Crystal record: KRb3Bi8 (P-4m2)

KRb3Bi8 was built from CsBi2 (Fd-3m) by replacing Cs by K, then replacing 75% of the K by Rb in an ordered pattern.

We optimised the atoms and lattice with plane-wave PBEsol in Quantum ESPRESSO, keeping the symmetry. For comparison we relaxed it with the machine-learned potential PET-MAD-S 1.6.

Computing times, on virtual CPUs of a shared server
Method | k-points | One run
PBEsol (Quantum ESPRESSO) | 5×5×4 | 2.8 min on 8 CPUs
r2SCAN+D3(BJ) (VASP) | 5×5×4 | not given
PET-MAD-S 1.6 | n/a | under 1 s on 1 CPU
One run is the wall time to compute the 12-atom cell from scratch, at fixed geometry with those k-points, plus any analysis of its bands, orbitals and charges, which differs between methods.

The density of states is a broadened average over interpolated bands, and can be 20% or more from the value at the Fermi level itself. The k-mesh alone changes the proportions of a cell here by 8.0%, so axial ratios and single lattice constants are uncertain by about that much.

The crystal is tetragonal (P-4m2). Its primitive cell in POSCAR format:
KRb3Bi8
1.0
-4.697 0 4.697
-4.697 0 -4.697
0 -9.723 0
K Rb Bi
1 3 8
Direct
0 0 0
0.5 0.5 0.5
0 0.5 0.7498
0.5 0 0.2502
0.7524 0 0.6264
0.2467 0.5 0.1235
0 0.7524 0.3736
0.5 0.2467 0.8765
0.2476 0 0.6264
0.7533 0.5 0.1235
0 0.2476 0.3736
0.5 0.7533 0.8765

At 0 K, PET-MAD-S 1.6 finds no imaginary vibration in a supercell of 48 atoms.

Property | PBEsol | PET-MAD-S 1.6
Formation energy (eV/atom) | −0.315 | −0.364
Volume per atom (Å³) | 35.75 | 36.86
Bulk modulus (GPa) | n/a | 29
Density of states within 0.4 eV of E_F (states/eV per atom) | 0.53 | n/a

It has no band gap in PBEsol, and the states at the Fermi level are mainly Bi p.